Relaxed structures: Ir2In5

The outermost plane of In on both faces of a (001) film of Ir2In5 was replaced by Zn, Ga or La. The film has 21 atoms in its cell. They relaxed, at the in-plane lattice that an earlier step gave it.

A (001) film of Ir2In5, about 11 Å thick, relaxed in PBEsol:
21
Lattice="5.2453 0 0 -2.6226 7.106 0 0 0 23.2799" pbc="T T F"
In 1.163 6.9 6.2
Ir -1.446 6.597 6.734
In 1.01 2 6.76
In -0.422 4.321 7.309
In 2.34 5.352 8.6
In 1.98 0.391 9.226
Ir 1.014 3.098 9.222
In 3.643 2.866 10.074
Ir 4.589 0.295 10.324
In 0.591 5.184 11.016
In 0.975 2.07 11.64
In -2.031 6.062 12.264
Ir -0.657 3.845 12.956
In 3.643 1.274 13.206
Ir 1.014 1.042 14.058
In 1.98 3.749 14.053
In -0.283 5.894 14.68
In 2.201 6.925 15.971
In 1.01 2.14 16.52
Ir 1.176 4.649 16.546
In -1.46 4.346 17.08

A (001) film of Ir2In5, about 11 Å thick, relaxed in r2SCAN:
21
Lattice="5.2453 0 0 -2.6226 7.106 0 0 0 23.2799" pbc="T T F"
In 1.174 6.843 6.077
Ir -1.435 6.547 6.649
In 1.024 1.949 6.709
In -0.421 4.266 7.213
In 2.329 5.324 8.53
In 1.965 0.341 9.188
Ir 1.005 3.071 9.18
In 3.632 2.783 9.931
Ir 4.609 0.245 10.282
In 0.607 5.154 11
In 0.919 2.07 11.64
In -2.015 6.092 12.28
Ir -0.636 3.895 12.998
In 3.632 1.357 13.349
Ir 1.005 1.069 14.1
In 1.965 3.799 14.092
In -0.294 5.922 14.75
In 2.202 6.98 16.067
In 1.024 2.191 16.571
Ir 1.187 4.699 16.631
In -1.449 4.403 17.203

A (001) film of Ir2In5, about 11 Å thick, with Zn for the outermost In, relaxed in PBEsol:
21
Lattice="5.2453 0 0 -2.6226 7.106 0 0 0 23.8783" pbc="T T F"
Zn 1.144 6.926 6.829
In 0.795 1.975 7.042
Ir -1.467 6.62 7.094
In -0.281 4.442 7.601
In 2.383 5.339 8.923
In 1.997 0.428 9.506
Ir 1.032 3.095 9.522
In 3.672 2.873 10.345
Ir 4.597 0.301 10.641
In 0.579 5.199 11.3
In 0.993 2.07 11.939
In -2.043 6.047 12.579
Ir -0.648 3.839 13.238
In 3.672 1.267 13.533
Ir 1.032 1.045 14.356
In 1.997 3.712 14.372
In -0.239 5.907 14.956
In 2.342 6.804 16.277
In 0.795 2.165 16.837
Ir 1.156 4.626 16.785
Zn -1.479 4.32 17.05

A (001) film of Ir2In5, about 11 Å thick, with Zn for the outermost In, relaxed in r2SCAN:
21
Lattice="5.2453 0 0 -2.6226 7.106 0 0 0 23.8783" pbc="T T F"
Zn 1.155 6.891 6.723
In 0.881 1.941 6.958
Ir -1.451 6.574 7.011
In -0.287 4.375 7.497
In 2.362 5.305 8.837
In 1.962 0.365 9.476
Ir 1.019 3.062 9.475
In 3.654 2.773 10.161
Ir 4.609 0.24 10.585
In 0.591 5.159 11.284
In 0.908 2.07 11.939
In -2.031 6.087 12.594
Ir -0.636 3.9 13.294
In 3.654 1.367 13.717
Ir 1.019 1.078 14.403
In 1.962 3.775 14.402
In -0.261 5.941 15.041
In 2.336 6.87 16.381
In 0.881 2.199 16.92
Ir 1.172 4.672 16.867
Zn -1.468 4.355 17.155

A (001) film of Ir2In5, about 11 Å thick, with Ga for the outermost In, relaxed in PBEsol:
21
Lattice="5.2453 0 0 -2.6226 7.106 0 0 0 23.8783" pbc="T T F"
Ga 1.149 6.82 6.706
In 0.952 1.991 7.041
Ir -1.433 6.6 7.045
In -0.385 4.333 7.602
In 2.368 5.333 8.915
In 1.983 0.401 9.521
Ir 1.014 3.09 9.521
In 3.645 2.862 10.368
Ir 4.59 0.291 10.616
In 0.579 5.187 11.309
In 0.974 2.07 11.939
In -2.044 6.059 12.57
Ir -0.656 3.849 13.262
In 3.645 1.278 13.51
Ir 1.014 1.05 14.357
In 1.983 3.738 14.358
In -0.255 5.913 14.963
In 2.237 6.913 16.276
In 0.952 2.149 16.838
Ir 1.19 4.645 16.834
Ga -1.474 4.426 17.172

A (001) film of Ir2In5, about 11 Å thick, with Ga for the outermost In, relaxed in r2SCAN:
21
Lattice="5.2453 0 0 -2.6226 7.106 0 0 0 23.8783" pbc="T T F"
Ga 1.158 6.776 6.61
In 0.992 1.952 6.973
Ir -1.419 6.558 6.966
In -0.385 4.276 7.494
In 2.358 5.301 8.844
In 1.96 0.35 9.485
Ir 1.003 3.062 9.477
In 3.632 2.774 10.207
Ir 4.606 0.237 10.572
In 0.591 5.154 11.292
In 0.906 2.07 11.939
In -2.031 6.092 12.587
Ir -0.639 3.903 13.307
In 3.632 1.366 13.672
Ir 1.003 1.078 14.401
In 1.96 3.79 14.393
In -0.265 5.945 15.034
In 2.237 6.97 16.384
In 0.992 2.188 16.905
Ir 1.204 4.688 16.912
Ga -1.465 4.47 17.268

A (001) film of Ir2In5, about 11 Å thick, with La for the outermost In, relaxed in PBEsol:
21
Lattice="5.2453 0 0 -2.6226 7.106 0 0 0 23.8783" pbc="T T F"
Ir 1.941 0.295 6.908
In 1.916 3.003 6.959
La 4.523 0.941 7.374
In -0.661 4.693 7.426
In 2.142 5.208 9.03
Ir 0.565 3.064 9.5
In 1.715 0.442 9.559
In 3.276 2.869 10.477
Ir 4.289 0.26 10.568
In 0.181 5.193 11.27
In 0.616 2.07 11.939
In 2.803 6.053 12.608
Ir -0.956 3.88 13.31
In 3.276 1.27 13.401
In 1.715 3.697 14.319
Ir 0.565 1.076 14.378
In -0.481 6.038 14.848
La -0.722 3.199 16.504
In 1.962 6.553 16.452
In 1.916 1.137 16.92
Ir 1.941 3.845 16.971

A (001) film of Ir2In5, about 11 Å thick, with La for the outermost In, relaxed in r2SCAN:
21
Lattice="5.2453 0 0 -2.6226 7.106 0 0 0 23.8783" pbc="T T F"
Ir 1.939 0.31 6.823
In 1.883 3.033 6.877
La 4.514 0.911 7.281
In -0.671 4.694 7.335
In 2.166 5.176 9.022
In 1.717 0.438 9.503
Ir 0.577 3.061 9.484
In 3.286 2.83 10.439
Ir 4.3 0.235 10.545
In 0.179 5.186 11.257
In 0.606 2.07 11.939
In 2.801 6.06 12.621
Ir -0.945 3.905 13.334
In 3.286 1.31 13.44
Ir 0.577 1.079 14.394
In 1.717 3.702 14.376
In -0.456 6.07 14.856
In 1.951 6.552 16.543
La -0.732 3.229 16.597
In 1.883 1.107 17.001
Ir 1.939 3.83 17.056
